Relaxed structures: Ge2N2O

In Ge2N2O, every Ge atom was replaced by Si, Ti or Hf. Each began in the structure of Ge2N2O, and the atoms and the lattice relaxed within its symmetry.

Ti2N2O (Cmc21), held on the lattice of Ge2N2O, relaxed in PBE (VASP) (doubtful):
{"group": "Cmc2_1", "cell": {"a": 9.432, "b": 5.838, "c": 5.179}, "sites": [["N", "8b", 0.1906, 0.1333, 0.74], ["O", "4a", 0, 0.2857, 0.2937], ["Ti", "8b", 0.1704, 0.1657, 0.3771]]}
